Relaxed structures: NbWAl6

Hydrostatic pressure was applied to NbWAl6. The atoms and the lattice relaxed at each pressure.

NbWAl6 (P4/mmm), relaxed in optB86b-vdW (VASP):
{"group": "P4/mmm", "cell": {"a": 3.829, "c": 8.426}, "sites": [["Al", "1b", 0, 0, 0.5], ["Al", "1c", 0.5, 0.5, 0], ["Al", "4i", 0, 0.5, 0.2456], ["Nb", "1d", 0.5, 0.5, 0.5], ["W", "1a", 0, 0, 0]]}

NbWAl6 (P4/mmm), relaxed in rev-vdW-DF2 (CP2K):
{"group": "P4/mmm", "cell": {"a": 3.836, "c": 8.445}, "sites": [["Al", "1b", 0, 0, 0.5], ["Al", "1c", 0.5, 0.5, 0], ["Al", "4i", 0, 0.5, 0.2454], ["Nb", "1d", 0.5, 0.5, 0.5], ["W", "1a", 0, 0, 0]]}

NbWAl6 (P4/mmm), at 4 GPa, relaxed in r2SCAN (our DFT code):
{"group": "P4/mmm", "cell": {"a": 3.787, "c": 8.323}, "sites": [["Al", "1b", 0, 0, 0.5], ["Al", "1c", 0.5, 0.5, 0], ["Al", "4i", 0, 0.5, 0.2459], ["Nb", "1d", 0.5, 0.5, 0.5], ["W", "1a", 0, 0, 0]]}

NbWAl6 (P4/mmm), at 4 GPa, relaxed in PBEsol (our DFT code):
{"group": "P4/mmm", "cell": {"a": 3.781, "c": 8.315}, "sites": [["Al", "1b", 0, 0, 0.5], ["Al", "1c", 0.5, 0.5, 0], ["Al", "4i", 0, 0.5, 0.246], ["Nb", "1d", 0.5, 0.5, 0.5], ["W", "1a", 0, 0, 0]]}

NbWAl6 (P4/mmm), at 4 GPa, relaxed in r2SCAN+SOC (our DFT code):
{"group": "P4/mmm", "cell": {"a": 3.787, "c": 8.32}, "sites": [["Al", "1b", 0, 0, 0.5], ["Al", "1c", 0.5, 0.5, 0], ["Al", "4i", 0, 0.5, 0.2458], ["Nb", "1d", 0.5, 0.5, 0.5], ["W", "1a", 0, 0, 0]]}

NbWAl6 (P4/mmm), at 4 GPa, relaxed in rev-vdW-DF2 (CP2K):
{"group": "P4/mmm", "cell": {"a": 3.8, "c": 8.364}, "sites": [["Al", "1b", 0, 0, 0.5], ["Al", "1c", 0.5, 0.5, 0], ["Al", "4i", 0, 0.5, 0.2458], ["Nb", "1d", 0.5, 0.5, 0.5], ["W", "1a", 0, 0, 0]]}

NbWAl6 (P4/mmm), at 8 GPa, relaxed in r2SCAN (our DFT code):
{"group": "P4/mmm", "cell": {"a": 3.757, "c": 8.259}, "sites": [["Al", "1b", 0, 0, 0.5], ["Al", "1c", 0.5, 0.5, 0], ["Al", "4i", 0, 0.5, 0.2463], ["Nb", "1d", 0.5, 0.5, 0.5], ["W", "1a", 0, 0, 0]]}

NbWAl6 (P4/mmm), at 8 GPa, relaxed in PBEsol (our DFT code):
{"group": "P4/mmm", "cell": {"a": 3.75, "c": 8.249}, "sites": [["Al", "1b", 0, 0, 0.5], ["Al", "1c", 0.5, 0.5, 0], ["Al", "4i", 0, 0.5, 0.2463], ["Nb", "1d", 0.5, 0.5, 0.5], ["W", "1a", 0, 0, 0]]}

NbWAl6 (P4/mmm), at 8 GPa, relaxed in r2SCAN+SOC (our DFT code):
{"group": "P4/mmm", "cell": {"a": 3.757, "c": 8.256}, "sites": [["Al", "1b", 0, 0, 0.5], ["Al", "1c", 0.5, 0.5, 0], ["Al", "4i", 0, 0.5, 0.2462], ["Nb", "1d", 0.5, 0.5, 0.5], ["W", "1a", 0, 0, 0]]}

NbWAl6 (P4/mmm), at 8 GPa, relaxed in rev-vdW-DF2 (CP2K):
{"group": "P4/mmm", "cell": {"a": 3.768, "c": 8.292}, "sites": [["Al", "1b", 0, 0, 0.5], ["Al", "1c", 0.5, 0.5, 0], ["Al", "4i", 0, 0.5, 0.2462], ["Nb", "1d", 0.5, 0.5, 0.5], ["W", "1a", 0, 0, 0]]}

NbWAl6 (P4/mmm), at 12 GPa, relaxed in r2SCAN (our DFT code):
{"group": "P4/mmm", "cell": {"a": 3.73, "c": 8.201}, "sites": [["Al", "1b", 0, 0, 0.5], ["Al", "1c", 0.5, 0.5, 0], ["Al", "4i", 0, 0.5, 0.2465], ["Nb", "1d", 0.5, 0.5, 0.5], ["W", "1a", 0, 0, 0]]}

NbWAl6 (P4/mmm), at 12 GPa, relaxed in PBEsol (our DFT code):
{"group": "P4/mmm", "cell": {"a": 3.723, "c": 8.19}, "sites": [["Al", "1b", 0, 0, 0.5], ["Al", "1c", 0.5, 0.5, 0], ["Al", "4i", 0, 0.5, 0.2466], ["Nb", "1d", 0.5, 0.5, 0.5], ["W", "1a", 0, 0, 0]]}

NbWAl6 (P4/mmm), at 12 GPa, relaxed in r2SCAN+SOC (our DFT code):
{"group": "P4/mmm", "cell": {"a": 3.73, "c": 8.198}, "sites": [["Al", "1b", 0, 0, 0.5], ["Al", "1c", 0.5, 0.5, 0], ["Al", "4i", 0, 0.5, 0.2464], ["Nb", "1d", 0.5, 0.5, 0.5], ["W", "1a", 0, 0, 0]]}

NbWAl6 (P4/mmm), at 12 GPa, relaxed in rev-vdW-DF2 (CP2K):
{"group": "P4/mmm", "cell": {"a": 3.739, "c": 8.229}, "sites": [["Al", "1b", 0, 0, 0.5], ["Al", "1c", 0.5, 0.5, 0], ["Al", "4i", 0, 0.5, 0.2465], ["Nb", "1d", 0.5, 0.5, 0.5], ["W", "1a", 0, 0, 0]]}

NbWAl6 (P4/mmm), at 16 GPa, relaxed in r2SCAN (our DFT code):
{"group": "P4/mmm", "cell": {"a": 3.705, "c": 8.149}, "sites": [["Al", "1b", 0, 0, 0.5], ["Al", "1c", 0.5, 0.5, 0], ["Al", "4i", 0, 0.5, 0.2468], ["Nb", "1d", 0.5, 0.5, 0.5], ["W", "1a", 0, 0, 0]]}

NbWAl6 (P4/mmm), at 16 GPa, relaxed in PBEsol (our DFT code):
{"group": "P4/mmm", "cell": {"a": 3.697, "c": 8.136}, "sites": [["Al", "1b", 0, 0, 0.5], ["Al", "1c", 0.5, 0.5, 0], ["Al", "4i", 0, 0.5, 0.2469], ["Nb", "1d", 0.5, 0.5, 0.5], ["W", "1a", 0, 0, 0]]}

NbWAl6 (P4/mmm), at 16 GPa, relaxed in optB86b-vdW (VASP):
{"group": "P4/mmm", "cell": {"a": 3.71, "c": 8.161}, "sites": [["Al", "1b", 0, 0, 0.5], ["Al", "1c", 0.5, 0.5, 0], ["Al", "4i", 0, 0.5, 0.2468], ["Nb", "1d", 0.5, 0.5, 0.5], ["W", "1a", 0, 0, 0]]}

NbWAl6 (P4/mmm), at 16 GPa, relaxed in r2SCAN+SOC (our DFT code):
{"group": "P4/mmm", "cell": {"a": 3.705, "c": 8.145}, "sites": [["Al", "1b", 0, 0, 0.5], ["Al", "1c", 0.5, 0.5, 0], ["Al", "4i", 0, 0.5, 0.2467], ["Nb", "1d", 0.5, 0.5, 0.5], ["W", "1a", 0, 0, 0]]}

NbWAl6 (P4/mmm), at 16 GPa, relaxed in rev-vdW-DF2 (CP2K):
{"group": "P4/mmm", "cell": {"a": 3.712, "c": 8.171}, "sites": [["Al", "1b", 0, 0, 0.5], ["Al", "1c", 0.5, 0.5, 0], ["Al", "4i", 0, 0.5, 0.2467], ["Nb", "1d", 0.5, 0.5, 0.5], ["W", "1a", 0, 0, 0]]}
